Relaxed structures: SnCdTeSe

Hydrostatic pressure was applied to SnCdTeSe. The atoms and the lattice relaxed at each pressure.

SnCdTeSe (P4/mmm), unstable to distortion according to a learned potential, relaxed in OFR2 (VASP):
{"group": "P4/mmm", "cell": {"a": 4.268, "c": 5.871}, "sites": [["Cd", "1c", 0.5, 0.5, 0], ["Se", "1a", 0, 0, 0], ["Sn", "1b", 0, 0, 0.5], ["Te", "1d", 0.5, 0.5, 0.5]]}

SnCdTeSe (P4/mmm), at 1 GPa, relaxed in r2SCAN (VASP):
{"group": "P4/mmm", "cell": {"a": 4.289, "c": 5.898}, "sites": [["Cd", "1c", 0.5, 0.5, 0], ["Se", "1a", 0, 0, 0], ["Sn", "1b", 0, 0, 0.5], ["Te", "1d", 0.5, 0.5, 0.5]]}

SnCdTeSe (P4/mmm), at 1 GPa, relaxed in PBEsol (VASP):
{"group": "P4/mmm", "cell": {"a": 4.242, "c": 5.837}, "sites": [["Cd", "1c", 0.5, 0.5, 0], ["Se", "1a", 0, 0, 0], ["Sn", "1b", 0, 0, 0.5], ["Te", "1d", 0.5, 0.5, 0.5]]}

SnCdTeSe (P4/mmm), at 1 GPa, relaxed in OFR2 (VASP):
{"group": "P4/mmm", "cell": {"a": 4.242, "c": 5.841}, "sites": [["Cd", "1c", 0.5, 0.5, 0], ["Se", "1a", 0, 0, 0], ["Sn", "1b", 0, 0, 0.5], ["Te", "1d", 0.5, 0.5, 0.5]]}

SnCdTeSe (P4/mmm), at 2 GPa, relaxed in r2SCAN (VASP):
{"group": "P4/mmm", "cell": {"a": 4.264, "c": 5.868}, "sites": [["Cd", "1c", 0.5, 0.5, 0], ["Se", "1a", 0, 0, 0], ["Sn", "1b", 0, 0, 0.5], ["Te", "1d", 0.5, 0.5, 0.5]]}

SnCdTeSe (P4/mmm), at 2 GPa, relaxed in PBEsol (VASP):
{"group": "P4/mmm", "cell": {"a": 4.218, "c": 5.809}, "sites": [["Cd", "1c", 0.5, 0.5, 0], ["Se", "1a", 0, 0, 0], ["Sn", "1b", 0, 0, 0.5], ["Te", "1d", 0.5, 0.5, 0.5]]}

SnCdTeSe (P4/mmm), at 2 GPa, relaxed in OFR2 (VASP):
{"group": "P4/mmm", "cell": {"a": 4.219, "c": 5.814}, "sites": [["Cd", "1c", 0.5, 0.5, 0], ["Se", "1a", 0, 0, 0], ["Sn", "1b", 0, 0, 0.5], ["Te", "1d", 0.5, 0.5, 0.5]]}

SnCdTeSe (P4/mmm), at 3 GPa, relaxed in r2SCAN (VASP):
{"group": "P4/mmm", "cell": {"a": 4.241, "c": 5.841}, "sites": [["Cd", "1c", 0.5, 0.5, 0], ["Se", "1a", 0, 0, 0], ["Sn", "1b", 0, 0, 0.5], ["Te", "1d", 0.5, 0.5, 0.5]]}

SnCdTeSe (P4/mmm), at 3 GPa, relaxed in PBEsol (VASP):
{"group": "P4/mmm", "cell": {"a": 4.196, "c": 5.783}, "sites": [["Cd", "1c", 0.5, 0.5, 0], ["Se", "1a", 0, 0, 0], ["Sn", "1b", 0, 0, 0.5], ["Te", "1d", 0.5, 0.5, 0.5]]}

SnCdTeSe (P4/mmm), at 3 GPa, relaxed in OFR2 (VASP):
{"group": "P4/mmm", "cell": {"a": 4.197, "c": 5.788}, "sites": [["Cd", "1c", 0.5, 0.5, 0], ["Se", "1a", 0, 0, 0], ["Sn", "1b", 0, 0, 0.5], ["Te", "1d", 0.5, 0.5, 0.5]]}
